Relaxed structures: In4Ga2AlP7

One point defect at a time was put into In4Ga2AlP7: Al-on-P antisite (site 3 of 7); Ga vacancy (site 1 of 2); In interstitial. The perfect cell has 42 atoms. Its lattice was held, and the atoms relaxed.

In4Ga2AlP7 (Cm), relaxed in r2SCAN:
{"group": "Cm", "cell": {"a": 13.385, "b": 4.033, "c": 12.144, "beta": 95.85}, "sites": [["Al", "2a", 0.2124, 0.5, 0.8597], ["Ga", "2a", 0.0042, 0, 0.0046], ["Ga", "2a", 0.0716, 0.5, 0.2795], ["In", "2a", 0.1404, 0, 0.5696], ["In", "2a", 0.286, 0, 0.1346], ["In", "2a", 0.3585, 0.5, 0.4249], ["In", "2a", 0.4269, 0, 0.7289], ["P", "2a", 0.0442, 0.5, 0.9094], ["P", "2a", 0.1024, 0, 0.1793], ["P", "2a", 0.173, 0.5, 0.4513], ["P", "2a", 0.2411, 0, 0.7607], ["P", "2a", 0.328, 0.5, 0.0211], ["P", "2a", 0.4017, 0, 0.3139], ["P", "2a", 0.4595, 0.5, 0.6127]]}

In4Ga2AlP7 (Cm), relaxed in PBEsol:
{"group": "Cm", "cell": {"a": 13.335, "b": 4.019, "c": 12.09, "beta": 95.83}, "sites": [["Al", "2a", 0.2123, 0.5, 0.8593], ["Ga", "2a", 0.0041, 0, 0.0047], ["Ga", "2a", 0.0717, 0.5, 0.2794], ["In", "2a", 0.1405, 0, 0.5695], ["In", "2a", 0.2859, 0, 0.1346], ["In", "2a", 0.3585, 0.5, 0.425], ["In", "2a", 0.4271, 0, 0.7289], ["P", "2a", 0.0439, 0.5, 0.9095], ["P", "2a", 0.1026, 0, 0.1795], ["P", "2a", 0.1731, 0.5, 0.4515], ["P", "2a", 0.2413, 0, 0.7602], ["P", "2a", 0.328, 0.5, 0.0213], ["P", "2a", 0.4016, 0, 0.3139], ["P", "2a", 0.4596, 0.5, 0.6128]]}

In4Ga2AlP7 (Cm), relaxed in r2SCAN+rVV10:
{"group": "Cm", "cell": {"a": 13.344, "b": 4.02, "c": 12.106, "beta": 95.85}, "sites": [["Al", "2a", 0.2123, 0.5, 0.8595], ["Ga", "2a", 0.0042, 0, 0.0048], ["Ga", "2a", 0.0717, 0.5, 0.2794], ["In", "2a", 0.1404, 0, 0.5694], ["In", "2a", 0.286, 0, 0.1346], ["In", "2a", 0.3585, 0.5, 0.4249], ["In", "2a", 0.427, 0, 0.7292], ["P", "2a", 0.0442, 0.5, 0.9097], ["P", "2a", 0.1024, 0, 0.1794], ["P", "2a", 0.173, 0.5, 0.4511], ["P", "2a", 0.241, 0, 0.7605], ["P", "2a", 0.328, 0.5, 0.021], ["P", "2a", 0.4018, 0, 0.3138], ["P", "2a", 0.4595, 0.5, 0.6128]]}

A neutral Al-on-P antisite (site 3 of 7) in In4Ga2AlP7 (Cm), 42-atom cell, spin-polarized, relaxed in r2SCAN:
42
Lattice="6.6927 -6.0488 -0.0061 -6.6927 -6.0488 0.0061 1.2278 0 -12.0813" pbc="T T T"
P 0.533 -10.083 -10.968
P 0.562 -6.049 -10.958
P 0.533 -2.015 -10.968
Al 4.911 -8.052 -10.401
Al -1.731 -6.049 -10.358
Al 4.911 -4.045 -10.401
P -2.298 -8.07 -9.208
P 4.414 -6.049 -9.185
P -2.298 -4.027 -9.208
In 1.876 -10.068 -8.799
In 1.901 -6.049 -8.791
In 1.876 -2.029 -8.799
P 1.291 -8.057 -7.389
P -5.391 -6.049 -7.404
P 1.291 -4.041 -7.389
In -1.19 -8.048 -6.911
In 5.53 -6.049 -6.884
In -1.19 -4.049 -6.911
P 4.939 -8.086 -5.479
P -1.807 -6.049 -5.466
P 4.939 -4.012 -5.479
In 2.432 -8.056 -5.137
In -4.316 -6.049 -5.121
In 2.432 -4.041 -5.137
P 1.69 -10.064 -3.788
P 1.632 -6.049 -3.831
P 1.69 -2.033 -3.788
Ga -0.631 -9.94 -3.399
Ga -0.662 -6.049 -3.401
Ga -0.631 -2.157 -3.399
Al 5.576 -6.049 -2.173
P -1.17 -8.013 -2.146
P -1.17 -4.084 -2.146
In 2.96 -6.049 -1.682
In -3.682 -8.071 -1.611
In -3.682 -4.026 -1.611
P 2.309 -8.058 -0.256
P 2.309 -4.039 -0.256
P -4.279 -6.049 -0.208
Ga -0.054 -8.07 -0.033
Ga -6.623 -6.049 -0.01
Ga -0.054 -4.027 -0.033

A neutral Al-on-P antisite (site 3 of 7) in In4Ga2AlP7 (Cm), 42-atom cell, spin-polarized, relaxed in PBEsol (doubtful):
42
Lattice="6.6674 -6.0291 -0.0046 -6.6674 -6.0291 0.0046 1.2205 0 -12.0283" pbc="T T T"
P 0.505 -10.059 -10.926
P 0.546 -6.029 -10.917
P 0.505 -1.999 -10.926
Al 4.865 -8.018 -10.354
Al 4.865 -4.04 -10.354
Al -1.738 -6.029 -10.311
P -2.298 -8.047 -9.164
P -2.298 -4.011 -9.164
P 4.374 -6.029 -9.13
In 1.86 -10.031 -8.77
In 1.872 -6.029 -8.757
In 1.86 -2.027 -8.77
P 1.282 -8.03 -7.352
P -5.367 -6.029 -7.388
P 1.282 -4.028 -7.352
In -1.189 -8.025 -6.878
In 5.519 -6.029 -6.862
In -1.189 -4.033 -6.878
P 4.937 -8.045 -5.448
P -1.802 -6.029 -5.448
P 4.937 -4.013 -5.448
In 2.438 -7.994 -5.112
In -4.295 -6.029 -5.115
In 2.438 -4.064 -5.112
P 1.728 -10.017 -3.791
P 1.627 -6.029 -3.767
P 1.728 -2.041 -3.791
Ga -0.563 -9.92 -3.406
Ga -0.663 -6.029 -3.39
Ga -0.563 -2.138 -3.406
Al 5.517 -6.029 -2.164
P -1.169 -8.015 -2.142
P -1.169 -4.044 -2.142
In -3.667 -8.065 -1.598
In 2.991 -6.029 -1.627
In -3.667 -3.993 -1.598
P 2.265 -8.032 -0.245
P -4.268 -6.029 -0.226
P 2.265 -4.027 -0.245
Ga -0.073 -8.053 -0.029
Ga -6.602 -6.029 0.003
Ga -0.073 -4.005 -0.029

A neutral Al-on-P antisite (site 3 of 7) in In4Ga2AlP7 (Cm), 42-atom cell, spin-polarized, relaxed in r2SCAN+rVV10:
42
Lattice="6.6718 -6.0294 -0.0058 -6.6718 -6.0294 0.0058 1.2236 0 -12.0443" pbc="T T T"
P 0.529 -10.053 -10.942
P 0.561 -6.029 -10.926
P 0.529 -2.006 -10.942
Al 4.894 -8.025 -10.369
Al 4.894 -4.034 -10.369
Al -1.724 -6.029 -10.322
P -2.29 -8.046 -9.178
P 4.401 -6.029 -9.152
P -2.29 -4.013 -9.178
In 1.869 -10.035 -8.777
In 1.895 -6.029 -8.765
In 1.869 -2.023 -8.777
P 1.286 -8.032 -7.367
P -5.373 -6.029 -7.385
P 1.286 -4.027 -7.367
In -1.188 -8.023 -6.887
In 5.514 -6.029 -6.86
In -1.188 -4.035 -6.887
P 4.926 -8.059 -5.458
P 4.926 -4 -5.458
P -1.804 -6.029 -5.448
In 2.426 -8.03 -5.121
In -4.305 -6.029 -5.106
In 2.426 -4.029 -5.121
P 1.685 -10.031 -3.776
P 1.623 -6.029 -3.819
P 1.685 -2.028 -3.776
Ga -0.628 -9.907 -3.385
Ga -0.664 -6.029 -3.391
Ga -0.628 -2.152 -3.385
Al 5.558 -6.029 -2.169
P -1.168 -7.986 -2.139
P -1.168 -4.073 -2.139
In 2.954 -6.029 -1.68
In -3.671 -8.048 -1.606
In -3.671 -4.011 -1.606
P 2.299 -8.03 -0.254
P 2.299 -4.029 -0.254
P -4.263 -6.029 -0.207
Ga -0.054 -8.044 -0.034
Ga -6.597 -6.029 -0.01
Ga -0.054 -4.015 -0.034

A neutral Ga vacancy (site 1 of 2) in In4Ga2AlP7 (Cm), 42-atom cell, relaxed in r2SCAN:
41
Lattice="6.6927 -6.0488 -0.0061 -6.6927 -6.0488 0.0061 1.2278 0 -12.0813" pbc="T T T"
P 0.519 -10.022 -11.033
P 0.551 -6.049 -10.976
P 0.519 -2.075 -11.033
Al 4.919 -8.075 -10.411
Al -1.789 -6.049 -10.43
Al 4.919 -4.023 -10.411
P -2.296 -8.058 -9.191
P 4.42 -6.049 -9.204
P -2.296 -4.04 -9.191
In 1.857 -10.096 -8.881
In 1.857 -2.002 -8.881
In 1.896 -6.049 -8.801
P 1.304 -8.078 -7.409
P -5.399 -6.049 -7.418
P 1.304 -4.019 -7.409
In -1.176 -8.073 -6.888
In 5.511 -6.049 -6.884
In -1.176 -4.024 -6.888
P -1.759 -6.049 -5.465
P 4.937 -8.06 -5.435
P 4.937 -4.037 -5.435
In 2.419 -8.078 -5.126
In -4.286 -6.049 -5.135
In 2.419 -4.019 -5.126
P 1.704 -10.09 -3.771
P 1.701 -6.049 -3.797
P 1.704 -2.008 -3.771
Ga -0.625 -6.049 -3.376
Ga -0.618 -10.116 -3.321
Ga -0.618 -1.982 -3.321
P -1.156 -8.056 -2.17
P -1.156 -4.042 -2.17
P 5.567 -6.049 -2.073
In -3.68 -7.995 -1.569
In 3.072 -6.049 -1.639
In -3.68 -4.103 -1.569
P 2.331 -8.061 -0.277
P 2.331 -4.036 -0.277
P -4.48 -6.049 -0.181
Ga -0.045 -8.057 -0.065
Ga -0.045 -4.04 -0.065

A neutral Ga vacancy (site 1 of 2) in In4Ga2AlP7 (Cm), 42-atom cell, relaxed in PBEsol:
41
Lattice="6.6674 -6.0291 -0.0046 -6.6674 -6.0291 0.0046 1.2205 0 -12.0283" pbc="T T T"
P 0.553 -10.078 -11.058
P 0.553 -1.981 -11.058
P 0.538 -6.029 -10.933
Al 4.93 -8.039 -10.374
Al -1.806 -6.029 -10.397
Al 4.93 -4.019 -10.374
P -2.282 -8.041 -9.157
P 4.399 -6.029 -9.161
P -2.282 -4.017 -9.157
In 1.846 -10.064 -8.873
In 1.846 -1.995 -8.873
In 1.878 -6.029 -8.762
P 1.296 -8.065 -7.387
P -5.375 -6.029 -7.403
P 1.296 -3.994 -7.387
In -1.175 -8.053 -6.855
In 5.491 -6.029 -6.852
In -1.175 -4.005 -6.855
P 4.92 -8.029 -5.396
P -1.756 -6.029 -5.445
P 4.92 -4.03 -5.396
In 2.408 -8.057 -5.109
In -4.278 -6.029 -5.119
In 2.408 -4.001 -5.109
P 1.698 -6.029 -3.781
P 1.692 -10.06 -3.742
P 1.692 -1.998 -3.742
Ga -0.625 -6.029 -3.359
Ga -0.627 -10.098 -3.278
Ga -0.627 -1.961 -3.278
P -1.16 -8.027 -2.152
P -1.16 -4.032 -2.152
P 5.595 -6.029 -1.954
In 3.084 -6.029 -1.643
In -3.673 -7.948 -1.546
In -3.673 -4.11 -1.546
P 2.324 -8.032 -0.278
P 2.324 -4.026 -0.278
P -4.583 -6.029 -0.153
Ga -0.049 -8.041 -0.052
Ga -0.049 -4.017 -0.052

A neutral Ga vacancy (site 1 of 2) in In4Ga2AlP7 (Cm), 42-atom cell, relaxed in r2SCAN+rVV10:
41
Lattice="6.6718 -6.0294 -0.0058 -6.6718 -6.0294 0.0058 1.2236 0 -12.0443" pbc="T T T"
P 0.531 -10.028 -11.032
P 0.531 -2.031 -11.032
P 0.545 -6.029 -10.947
Al 4.916 -8.043 -10.383
Al -1.79 -6.029 -10.397
Al 4.916 -4.016 -10.383
P -2.283 -8.038 -9.163
P 4.406 -6.029 -9.174
P -2.283 -4.021 -9.163
In 1.851 -10.065 -8.869
In 1.851 -1.994 -8.869
In 1.886 -6.029 -8.776
P 1.3 -8.058 -7.392
P -5.379 -6.029 -7.402
P 1.3 -4.001 -7.392
In -1.173 -8.051 -6.863
In 5.495 -6.029 -6.86
In -1.173 -4.008 -6.863
P 4.923 -8.031 -5.409
P -1.755 -6.029 -5.448
P 4.923 -4.027 -5.409
In 2.41 -8.054 -5.113
In -4.276 -6.029 -5.122
In 2.41 -4.005 -5.113
P 1.693 -10.058 -3.755
P 1.694 -6.029 -3.786
P 1.693 -2.001 -3.755
Ga -0.626 -6.029 -3.365
Ga -0.622 -10.09 -3.297
Ga -0.622 -1.969 -3.297
P -1.156 -8.028 -2.161
P -1.156 -4.031 -2.161
P 5.571 -6.029 -2.02
In -3.673 -7.963 -1.56
In 3.072 -6.029 -1.641
In -3.673 -4.095 -1.56
P 2.323 -8.033 -0.276
P 2.323 -4.026 -0.276
P -4.504 -6.029 -0.168
Ga -0.047 -8.036 -0.062
Ga -0.047 -4.022 -0.062

A neutral In interstitial in In4Ga2AlP7 (Cm), 42-atom cell, relaxed in r2SCAN:
43
Lattice="6.6927 -6.0488 -0.0061 -6.6927 -6.0488 0.0061 1.2278 0 -12.0813" pbc="T T T"
P 0.53 -10.056 -11.045
P 0.53 -6.074 -11.045
P 0.532 -2.016 -11.014
Al -1.774 -6.158 -10.478
Al 4.919 -3.923 -10.484
Al 4.938 -8.065 -10.438
P 4.457 -5.91 -9.281
P -2.235 -4.171 -9.275
P -2.333 -8.065 -9.204
In 1.815 -10.146 -8.878
In 1.815 -5.984 -8.878
In 1.848 -2.016 -8.849
In 3.763 -8.065 -7.758
P 1.137 -8.065 -7.392
P -5.352 -6.063 -7.395
P 1.34 -4.019 -7.401
In -1.343 -8.065 -6.859
In 5.607 -5.942 -6.828
In -1.086 -4.14 -6.822
P -1.784 -6.065 -5.386
P 4.908 -4.016 -5.392
P 5.001 -8.065 -5.333
In -4.289 -6.035 -5.104
In 2.403 -4.046 -5.111
In 2.363 -8.065 -5.038
P 1.686 -10.098 -3.756
P 1.686 -6.032 -3.756
P 1.702 -2.016 -3.805
Ga -0.616 -10.074 -3.326
Ga -0.616 -6.056 -3.326
Ga -0.572 -2.016 -3.246
P -1.142 -8.065 -2.15
P 5.548 -6.036 -2.143
P -1.144 -4.046 -2.137
In -3.652 -8.065 -1.667
In 3.051 -6.038 -1.613
In -3.641 -4.043 -1.607
P 2.349 -8.065 -0.272
P -4.377 -6.073 -0.295
P 2.316 -4.009 -0.301
Ga -0.007 -8.065 -0.077
Ga 6.646 -6.043 -0.061
Ga -0.047 -4.038 -0.055

A neutral In interstitial in In4Ga2AlP7 (Cm), 42-atom cell, relaxed in PBEsol:
43
Lattice="6.6674 -6.0291 -0.0046 -6.6674 -6.0291 0.0046 1.2205 0 -12.0283" pbc="T T T"
P 0.532 -10.024 -11
P 0.532 -6.054 -11
P 0.53 -2.01 -10.973
Al 4.918 -8.039 -10.384
Al -1.765 -6.145 -10.43
Al 4.903 -3.904 -10.434
P -2.333 -8.039 -9.151
P 4.44 -5.892 -9.232
P -2.227 -4.156 -9.228
In 1.809 -10.107 -8.839
In 1.809 -5.971 -8.839
In 1.832 -2.01 -8.816
In 3.739 -8.039 -7.72
P 1.117 -8.039 -7.36
P -5.331 -6.043 -7.369
P 1.337 -4.006 -7.373
In -1.352 -8.039 -6.818
In 5.586 -5.921 -6.8
In -1.081 -4.127 -6.795
P -1.782 -6.041 -5.36
P 4.886 -4.007 -5.365
P 4.981 -8.039 -5.317
In -4.277 -6.013 -5.086
In 2.39 -4.036 -5.09
In 2.35 -8.039 -5.021
P 1.699 -2.01 -3.792
P 1.682 -10.064 -3.737
P 1.682 -6.013 -3.737
Ga -0.616 -10.04 -3.31
Ga -0.616 -6.038 -3.31
Ga -0.569 -2.01 -3.232
P -1.142 -8.039 -2.141
P 5.526 -6.016 -2.137
P -1.142 -4.033 -2.132
In -3.638 -8.039 -1.66
In 3.043 -6.019 -1.603
In -3.624 -4.029 -1.599
P 2.342 -8.039 -0.272
P -4.36 -6.052 -0.296
P 2.307 -3.996 -0.301
Ga -0.004 -8.039 -0.078
Ga 6.621 -6.024 -0.061
Ga -0.046 -4.025 -0.056

A neutral In interstitial in In4Ga2AlP7 (Cm), 42-atom cell, relaxed in r2SCAN+rVV10:
43
Lattice="6.6718 -6.0294 -0.0058 -6.6718 -6.0294 0.0058 1.2236 0 -12.0443" pbc="T T T"
P 0.536 -10.022 -11.01
P 0.536 -6.056 -11.01
P 0.53 -2.01 -10.979
Al 4.907 -3.904 -10.455
Al 4.92 -8.039 -10.399
Al -1.765 -6.145 -10.449
P 4.443 -5.885 -9.257
P -2.229 -4.164 -9.251
P -2.328 -8.039 -9.174
In 1.812 -10.109 -8.846
In 1.812 -5.969 -8.846
In 1.841 -2.01 -8.821
In 3.745 -8.039 -7.734
P 1.121 -8.039 -7.361
P -5.336 -6.043 -7.372
P 1.336 -4.006 -7.378
In -1.356 -8.039 -6.833
In 5.583 -5.925 -6.815
In -1.089 -4.124 -6.809
P -1.784 -6.04 -5.368
P 4.888 -4.009 -5.374
P 4.986 -8.039 -5.311
In -4.281 -6.013 -5.089
In 2.391 -4.036 -5.095
In 2.357 -8.039 -5.024
P 1.694 -2.01 -3.797
P 1.679 -10.064 -3.742
P 1.679 -6.014 -3.742
Ga -0.618 -10.04 -3.321
Ga -0.618 -6.038 -3.321
Ga -0.574 -2.01 -3.235
P -1.138 -8.039 -2.141
P 5.535 -6.013 -2.132
P -1.137 -4.036 -2.126
In -3.64 -8.039 -1.669
In 3.045 -6.018 -1.61
In -3.626 -4.031 -1.604
P 2.348 -8.039 -0.272
P -4.361 -6.055 -0.297
P 2.311 -3.994 -0.303
Ga 0.004 -8.039 -0.08
Ga 6.632 -6.023 -0.059
Ga -0.04 -4.026 -0.053
